Relaxed structures: BC2N

One point defect at a time was put into BC2N: B vacancy; C-on-B antisite; N-on-B antisite. The perfect cell has 32 atoms. Its lattice was held, and the atoms relaxed.

A neutral B vacancy in BC2N (Pmm2), 32-atom cell, spin-polarized, relaxed in PBEsol (VASP):
{"group": "Fmm2", "cell": {"a": 10.1, "b": 10.202, "c": 7.254}, "sites": [["B", "4a", 0, 0, 0.687], ["B", "8b", 0.25, 0.25, 0.1887], ["B", "8c", 0, 0.2409, 0.1888], ["B", "8d", 0.2448, 0, 0.1909], ["C", "8c", 0, 0.1174, 0.0478], ["C", "8c", 0, 0.1278, 0.5581], ["C", "16e", 0.125, 0.122, 0.9379], ["C", "16e", 0.1256, 0.1217, 0.441], ["C", "16e", 0.248, 0.1251, 0.058], ["N", "8d", 0.1258, 0, 0.8114], ["N", "8d", 0.1314, 0, 0.3275], ["N", "16e", 0.1251, 0.2475, 0.314]]}

A neutral C-on-B antisite in BC2N (Pmm2), 32-atom cell, relaxed in PBEsol (VASP):
{"group": "Fmm2", "cell": {"a": 10.1, "b": 10.202, "c": 7.254}, "sites": [["B", "4a", 0, 0, 0.6856], ["B", "8b", 0.25, 0.25, 0.1865], ["B", "8c", 0, 0.2499, 0.1884], ["B", "8d", 0.2494, 0, 0.6841], ["C", "4a", 0, 0, 0.183], ["C", "8c", 0, 0.1219, 0.0619], ["C", "8c", 0, 0.1262, 0.5575], ["C", "16e", 0.1238, 0.1282, 0.4416], ["C", "16e", 0.1261, 0.1234, 0.9422], ["C", "16e", 0.2491, 0.1249, 0.5567], ["N", "8d", 0.1215, 0, 0.3089], ["N", "8d", 0.1257, 0, 0.8158], ["N", "16e", 0.1245, 0.2492, 0.8167]]}

A neutral N-on-B antisite in BC2N (Pmm2), 32-atom cell, spin-polarized, relaxed in PBEsol (VASP):
{"group": "Fmm2", "cell": {"a": 10.1, "b": 10.202, "c": 7.254}, "sites": [["B", "4a", 0, 0, 0.6881], ["B", "8b", 0.25, 0.25, 0.1881], ["B", "8c", 0, 0.2469, 0.1885], ["B", "8d", 0.2486, 0, 0.1904], ["C", "8c", 0, 0.122, 0.0512], ["C", "8c", 0, 0.1261, 0.5593], ["C", "16e", 0.1262, 0.1223, 0.4439], ["C", "16e", 0.1267, 0.1264, 0.937], ["C", "16e", 0.2484, 0.1257, 0.0607], ["N", "4a", 0, 0, 0.1389], ["N", "8d", 0.1241, 0, 0.8138], ["N", "8d", 0.138, 0, 0.333], ["N", "16e", 0.1253, 0.2485, 0.3155]]}
